Relaxed structures: Sb2SSeTe

Biaxial strain was applied to a sheet of Sb2SSeTe in its plane. Positive strain is tensile. Only the atoms relaxed in the strained cells.

A sheet of Sb2SSeTe, relaxed in PBE (VASP):
5
Lattice="4.0976 0 0 -2.0488 3.5486 0 0 0 19.8514" pbc="T T F"
S 0 2.366 6.489
Sb 2.049 1.183 7.808
Se 0 0 9.697
Sb 0 2.366 11.562
Te 2.049 1.183 13.375

A sheet of Sb2SSeTe, +1.5% biaxial strain in its plane, relaxed in PBE (VASP):
5
Lattice="4.1595 0 0 -2.0797 3.6022 0 0 0 19.8514" pbc="T T F"
S 0 2.401 6.545
Sb 2.08 1.201 7.83
Se 0 0 9.698
Sb 0 2.401 11.535
Te 2.08 1.201 13.324

A sheet of Sb2SSeTe, +3% biaxial strain in its plane, relaxed in PBE (VASP):
5
Lattice="4.2209 0 0 -2.1105 3.6554 0 0 0 19.8514" pbc="T T F"
S 0 2.437 6.601
Sb 2.11 1.218 7.85
Se 0 0 9.699
Sb 0 2.437 11.508
Te 2.11 1.218 13.273

A sheet of Sb2SSeTe, +4.5% biaxial strain in its plane, relaxed in PBE (VASP):
5
Lattice="4.2824 0 0 -2.1412 3.7087 0 0 0 19.8514" pbc="T T F"
S 0 2.472 6.66
Sb 2.141 1.236 7.87
Se 0 0 9.699
Sb 0 2.472 11.481
Te 2.141 1.236 13.222
